Crystal record: RuIrO4 (P21/c)

The starting structure is that of IrO2 (Pa-3), with 1/2 of the Ir replaced by Ru in one ordered arrangement.

The geometry is from r2SCAN (VASP, 520 eV cutoff) under symmetry constraints. Values from the machine-learned potential MACE-MPA-0 follow a separate relaxation.

Computing times, on virtual CPUs of a shared AMD EPYC server
Method | k-points | One run
r2SCAN (VASP) | 7×7×7 | 4.3 min on 4 CPUs
SCAN (VASP) | 7×7×7 | 6.3 min on 2 CPUs
MACE-MPA-0 | n/a | under 1 s on 1 CPU
One run is the wall time to compute the 12-atom cell from scratch, at fixed geometry with those k-points, plus any analysis of its bands, orbitals and charges, which differs between methods.

The density of states is a broadened average over interpolated bands, and can be 20% or more from the value at the Fermi level itself.

The crystal is monoclinic (P21/c). Its primitive cell in extended XYZ format, in Å:
12
Lattice="4.8733 0 -0.0032 0 4.8732 0 -0.0004 0 4.8706" pbc="T T T"
O 4.132 1.711 0.716
O 1.717 0.73 4.131
O 0.741 4.148 1.716
O 3.155 3.167 3.172
O 0.741 3.162 4.152
O 3.156 4.143 0.737
O 4.132 0.725 3.151
O 1.718 1.706 1.695
Ru 2.436 0 2.434
Ru 2.437 2.437 -0.002
Ir 0 2.437 2.435
Ir 0 0 0

Property | r2SCAN | MACE-MPA-0
Formation energy (eV/atom) | −1.021 | −0.956
Volume per atom (Å³) | 9.64 | 10.11
Bulk modulus (GPa) | n/a | 270
Density of states within 0.4 eV of E_F (states/eV per atom) | 0.55 | n/a

It has no band gap in r2SCAN, and the states at the Fermi level are mainly Ru d, O p and Ir d.

At 0 K, MACE-MPA-0 finds no imaginary vibration at the zone centre.